Relaxed structures: Ti3NbAl2C2

One point defect at a time was put into Ti3NbAl2C2: Al-on-C antisite (next to 3 Nb and 3 Ti); Al vacancy (next to 6 Al, 3 Nb and 3 Ti). The perfect cell has 32 atoms. Its lattice was held, and the atoms relaxed.

Ti3NbAl2C2 (P3m1), relaxed in LDA (VASP):
{"group": "P3m1", "cell": {"a": 3.024, "c": 13.639}, "sites": [["Al", "1a", 0, 0, 0.254], ["Al", "1c", "2/3", "1/3", 0.7479], ["C", "1b", "1/3", "2/3", 0.5007], ["C", "1b", "1/3", "2/3", 0.995], ["Nb", "1c", "2/3", "1/3", 0.0883], ["Ti", "1a", 0, 0, 0.5836], ["Ti", "1a", 0, 0, 0.9131], ["Ti", "1c", "2/3", "1/3", 0.4175]]}

A neutral Al-on-C antisite (next to 3 Nb and 3 Ti) in Ti3NbAl2C2 (P3m1), 32-atom cell, relaxed in LDA (VASP):
{"group": "P3m1", "cell": {"a": 6.048, "c": 13.639}, "sites": [["Al", "1a", 0, 0, 0.9814], ["Al", "1b", "1/3", "2/3", 0.2601], ["Al", "1c", "2/3", "1/3", 0.7359], ["Al", "3d", 0.1704, 0.3407, 0.7473], ["Al", "3d", 0.3356, 0.1678, 0.2566], ["C", "1a", 0, 0, 0.5008], ["C", "3d", 0.0004, 0.5002, 0.999], ["C", "3d", 0.5, 0.0001, 0.5007], ["Nb", "1c", "2/3", "1/3", 0.089], ["Nb", "3d", 0.175, 0.3499, 0.0968], ["Ti", "1b", "1/3", "2/3", 0.5827], ["Ti", "1b", "1/3", "2/3", 0.9174], ["Ti", "1c", "2/3", "1/3", 0.4188], ["Ti", "3d", 0.1665, 0.3329, 0.418], ["Ti", "3d", 0.3316, 0.1658, 0.5835], ["Ti", "3d", 0.3816, 0.1908, 0.9028]]}

A neutral Al vacancy (next to 6 Al, 3 Nb and 3 Ti) in Ti3NbAl2C2 (P3m1), 32-atom cell, relaxed in LDA (VASP):
{"group": "P3m1", "cell": {"a": 6.048, "c": 13.639}, "sites": [["Al", "1b", "1/3", "2/3", 0.7483], ["Al", "3d", 0.3336, 0.1668, 0.7477], ["Al", "3d", 0.5006, 0.0012, 0.2533], ["C", "1c", "2/3", "1/3", 0.5003], ["C", "1c", "2/3", "1/3", 0.999], ["C", "3d", 0.1665, 0.3331, 0.4983], ["C", "3d", 0.1673, 0.3346, 0.9958], ["Nb", "1b", "1/3", "2/3", 0.0896], ["Nb", "3d", 0.3289, 0.1645, 0.0895], ["Ti", "1a", 0, 0, 0.5818], ["Ti", "1a", 0, 0, 0.914], ["Ti", "1b", "1/3", "2/3", 0.4159], ["Ti", "3d", 0.0012, 0.5006, 0.5828], ["Ti", "3d", 0.3389, 0.1694, 0.4171], ["Ti", "3d", 0.5005, 0.001, 0.9145]]}
